Relaxed structures: TiV2Ru

In TiV2Ru, every V atom was replaced by Mo, Ta or W. Each began in the structure of TiV2Ru, and the atoms and the lattice relaxed within its symmetry.

TiV2Ru (Immm), relaxed in PBEsol (our DFT code):
{"group": "Immm", "cell": {"a": 2.987, "b": 4.137, "c": 8.81}, "sites": [["Ru", "2c", 0, 0, 0.5], ["Ti", "2a", 0, 0, 0], ["V", "4j", 0, 0.5, 0.2427]]}

TiV2Ru (Immm), relaxed in SOGGA (VASP):
{"group": "Immm", "cell": {"a": 2.981, "b": 4.136, "c": 8.781}, "sites": [["Ru", "2c", 0, 0, 0.5], ["Ti", "2a", 0, 0, 0], ["V", "4j", 0, 0.5, 0.2428]]}

TiV2Ru (Immm), relaxed in AM05 (VASP):
{"group": "Immm", "cell": {"a": 2.984, "b": 4.138, "c": 8.795}, "sites": [["Ru", "2c", 0, 0, 0.5], ["Ti", "2a", 0, 0, 0], ["V", "4j", 0, 0.5, 0.2427]]}

TiV2Ru (Immm), relaxed in r2SCAN+rVV10 (our DFT code):
{"group": "Immm", "cell": {"a": 3.003, "b": 4.139, "c": 8.883}, "sites": [["Ru", "2c", 0, 0, 0.5], ["Ti", "2a", 0, 0, 0], ["V", "4j", 0, 0.5, 0.242]]}

TiV2Ru (Immm), relaxed in HSE06 (our DFT code):
{"group": "Immm", "cell": {"a": 2.997, "b": 4.096, "c": 8.943}, "sites": [["Ru", "2c", 0, 0, 0.5], ["Ti", "2a", 0, 0, 0], ["V", "4j", 0, 0.5, 0.2412]]}

TiV2Ru (Immm), relaxed in HSE12s (our DFT code):
{"group": "Immm", "cell": {"a": 2.992, "b": 4.072, "c": 8.956}, "sites": [["Ru", "2c", 0, 0, 0.5], ["Ti", "2a", 0, 0, 0], ["V", "4j", 0, 0.5, 0.2407]]}

TiV2Ru (Immm), relaxed in optB88-vdW (CP2K):
{"group": "Immm", "cell": {"a": 3.019, "b": 4.164, "c": 8.919}, "sites": [["Ru", "2c", 0, 0, 0.5], ["Ti", "2a", 0, 0, 0], ["V", "4j", 0, 0.5, 0.2429]]}

TiMo2Ru (Immm), relaxed in PBEsol (our DFT code):
{"group": "Immm", "cell": {"a": 3.09, "b": 4.301, "c": 8.891}, "sites": [["Mo", "4j", 0, 0.5, 0.2513], ["Ru", "2c", 0, 0, 0.5], ["Ti", "2a", 0, 0, 0]]}

TiMo2Ru (Immm), relaxed in SOGGA (VASP):
{"group": "Immm", "cell": {"a": 3.084, "b": 4.297, "c": 8.866}, "sites": [["Mo", "4j", 0, 0.5, 0.2512], ["Ru", "2c", 0, 0, 0.5], ["Ti", "2a", 0, 0, 0]]}

TiMo2Ru (Immm), relaxed in AM05 (VASP):
{"group": "Immm", "cell": {"a": 3.084, "b": 4.296, "c": 8.87}, "sites": [["Mo", "4j", 0, 0.5, 0.2511], ["Ru", "2c", 0, 0, 0.5], ["Ti", "2a", 0, 0, 0]]}

TiMo2Ru (Immm), relaxed in r2SCAN+rVV10 (our DFT code):
{"group": "Immm", "cell": {"a": 3.102, "b": 4.311, "c": 8.954}, "sites": [["Mo", "4j", 0, 0.5, 0.2507], ["Ru", "2c", 0, 0, 0.5], ["Ti", "2a", 0, 0, 0]]}

TiMo2Ru (Immm), relaxed in HSE06 (our DFT code):
{"group": "Immm", "cell": {"a": 3.094, "b": 4.29, "c": 8.965}, "sites": [["Mo", "4j", 0, 0.5, 0.2501], ["Ru", "2c", 0, 0, 0.5], ["Ti", "2a", 0, 0, 0]]}

TiMo2Ru (Immm), relaxed in HSE12s (our DFT code):
{"group": "Immm", "cell": {"a": 3.089, "b": 4.278, "c": 8.959}, "sites": [["Mo", "4j", 0, 0.5, 0.2496], ["Ru", "2c", 0, 0, 0.5], ["Ti", "2a", 0, 0, 0]]}

TiMo2Ru (Immm), relaxed in optB88-vdW (CP2K):
{"group": "Immm", "cell": {"a": 3.124, "b": 4.338, "c": 8.999}, "sites": [["Mo", "4j", 0, 0.5, 0.2518], ["Ru", "2c", 0, 0, 0.5], ["Ti", "2a", 0, 0, 0]]}

TiTa2Ru (Immm), relaxed in PBEsol (our DFT code):
{"group": "Immm", "cell": {"a": 3.155, "b": 4.431, "c": 9.16}, "sites": [["Ru", "2c", 0, 0, 0.5], ["Ta", "4j", 0, 0.5, 0.2416], ["Ti", "2a", 0, 0, 0]]}

TiTa2Ru (Immm), relaxed in SOGGA (VASP):
{"group": "Immm", "cell": {"a": 3.149, "b": 4.429, "c": 9.134}, "sites": [["Ru", "2c", 0, 0, 0.5], ["Ta", "4j", 0, 0.5, 0.2417], ["Ti", "2a", 0, 0, 0]]}

TiTa2Ru (Immm), relaxed in AM05 (VASP):
{"group": "Immm", "cell": {"a": 3.15, "b": 4.431, "c": 9.139}, "sites": [["Ru", "2c", 0, 0, 0.5], ["Ta", "4j", 0, 0.5, 0.2415], ["Ti", "2a", 0, 0, 0]]}

TiTa2Ru (Immm), relaxed in r2SCAN+rVV10 (our DFT code):
{"group": "Immm", "cell": {"a": 3.165, "b": 4.434, "c": 9.233}, "sites": [["Ru", "2c", 0, 0, 0.5], ["Ta", "4j", 0, 0.5, 0.2409], ["Ti", "2a", 0, 0, 0]]}

TiTa2Ru (Immm), relaxed in HSE06 (our DFT code):
{"group": "Immm", "cell": {"a": 3.165, "b": 4.424, "c": 9.284}, "sites": [["Ru", "2c", 0, 0, 0.5], ["Ta", "4j", 0, 0.5, 0.2401], ["Ti", "2a", 0, 0, 0]]}

TiTa2Ru (Immm), relaxed in HSE12s (our DFT code):
{"group": "Immm", "cell": {"a": 3.161, "b": 4.42, "c": 9.28}, "sites": [["Ru", "2c", 0, 0, 0.5], ["Ta", "4j", 0, 0.5, 0.2396], ["Ti", "2a", 0, 0, 0]]}

TiTa2Ru (Immm), relaxed in optB88-vdW (CP2K):
{"group": "Immm", "cell": {"a": 3.183, "b": 4.469, "c": 9.255}, "sites": [["Ru", "2c", 0, 0, 0.5], ["Ta", "4j", 0, 0.5, 0.2414], ["Ti", "2a", 0, 0, 0]]}

TiW2Ru (Immm), relaxed in PBEsol (our DFT code):
{"group": "Immm", "cell": {"a": 3.1, "b": 4.341, "c": 8.914}, "sites": [["Ru", "2c", 0, 0, 0.5], ["Ti", "2a", 0, 0, 0], ["W", "4j", 0, 0.5, 0.2502]]}

TiW2Ru (Immm), relaxed in SOGGA (VASP):
{"group": "Immm", "cell": {"a": 3.094, "b": 4.337, "c": 8.892}, "sites": [["Ru", "2c", 0, 0, 0.5], ["Ti", "2a", 0, 0, 0], ["W", "4j", 0, 0.5, 0.2501]]}

TiW2Ru (Immm), relaxed in AM05 (VASP):
{"group": "Immm", "cell": {"a": 3.087, "b": 4.322, "c": 8.885}, "sites": [["Ru", "2c", 0, 0, 0.5], ["Ti", "2a", 0, 0, 0], ["W", "4j", 0, 0.5, 0.25]]}

TiW2Ru (Immm), relaxed in r2SCAN+rVV10 (our DFT code):
{"group": "Immm", "cell": {"a": 3.107, "b": 4.345, "c": 8.966}, "sites": [["Ru", "2c", 0, 0, 0.5], ["Ti", "2a", 0, 0, 0], ["W", "4j", 0, 0.5, 0.2497]]}

TiW2Ru (Immm), relaxed in HSE06 (our DFT code):
{"group": "Immm", "cell": {"a": 3.103, "b": 4.339, "c": 8.983}, "sites": [["Ru", "2c", 0, 0, 0.5], ["Ti", "2a", 0, 0, 0], ["W", "4j", 0, 0.5, 0.2494]]}

TiW2Ru (Immm), relaxed in HSE12s (our DFT code):
{"group": "Immm", "cell": {"a": 3.098, "b": 4.33, "c": 8.976}, "sites": [["Ru", "2c", 0, 0, 0.5], ["Ti", "2a", 0, 0, 0], ["W", "4j", 0, 0.5, 0.2489]]}

TiW2Ru (Immm), relaxed in optB88-vdW (CP2K):
{"group": "Immm", "cell": {"a": 3.127, "b": 4.377, "c": 9.01}, "sites": [["Ru", "2c", 0, 0, 0.5], ["Ti", "2a", 0, 0, 0], ["W", "4j", 0, 0.5, 0.2503]]}

TiMo2Ru (Immm), held on the lattice of TiV2Ru, relaxed in r2SCAN (our DFT code):
{"group": "Immm", "cell": {"a": 3.01, "b": 4.147, "c": 8.912}, "sites": [["Mo", "4j", 0, 0.5, 0.252], ["Ru", "2c", 0, 0, 0.5], ["Ti", "2a", 0, 0, 0]]}

TiMo2Ru (Immm), held on the lattice of TiV2Ru, relaxed in PBEsol (our DFT code):
{"group": "Immm", "cell": {"a": 2.987, "b": 4.137, "c": 8.81}, "sites": [["Mo", "4j", 0, 0.5, 0.2526], ["Ru", "2c", 0, 0, 0.5], ["Ti", "2a", 0, 0, 0]]}

TiMo2Ru (Immm), held on the lattice of TiV2Ru, relaxed in SOGGA (VASP):
{"group": "Immm", "cell": {"a": 2.981, "b": 4.136, "c": 8.781}, "sites": [["Mo", "4j", 0, 0.5, 0.2525], ["Ru", "2c", 0, 0, 0.5], ["Ti", "2a", 0, 0, 0]]}

TiMo2Ru (Immm), held on the lattice of TiV2Ru, relaxed in AM05 (VASP):
{"group": "Immm", "cell": {"a": 2.984, "b": 4.138, "c": 8.795}, "sites": [["Mo", "4j", 0, 0.5, 0.2524], ["Ru", "2c", 0, 0, 0.5], ["Ti", "2a", 0, 0, 0]]}

TiMo2Ru (Immm), held on the lattice of TiV2Ru, relaxed in r2SCAN+rVV10 (our DFT code):
{"group": "Immm", "cell": {"a": 3.002, "b": 4.139, "c": 8.884}, "sites": [["Mo", "4j", 0, 0.5, 0.2521], ["Ru", "2c", 0, 0, 0.5], ["Ti", "2a", 0, 0, 0]]}

TiMo2Ru (Immm), held on the lattice of TiV2Ru, relaxed in HSE06 (our DFT code):
{"group": "Immm", "cell": {"a": 2.997, "b": 4.096, "c": 8.943}, "sites": [["Mo", "4j", 0, 0.5, 0.2516], ["Ru", "2c", 0, 0, 0.5], ["Ti", "2a", 0, 0, 0]]}

TiMo2Ru (Immm), held on the lattice of TiV2Ru, relaxed in HSE12s (our DFT code):
{"group": "Immm", "cell": {"a": 2.992, "b": 4.072, "c": 8.958}, "sites": [["Mo", "4j", 0, 0.5, 0.2512], ["Ru", "2c", 0, 0, 0.5], ["Ti", "2a", 0, 0, 0]]}

TiMo2Ru (Immm), held on the lattice of TiV2Ru, relaxed in optB88-vdW (CP2K):
{"group": "Immm", "cell": {"a": 3.019, "b": 4.163, "c": 8.919}, "sites": [["Mo", "4j", 0, 0.5, 0.2531], ["Ru", "2c", 0, 0, 0.5], ["Ti", "2a", 0, 0, 0]]}
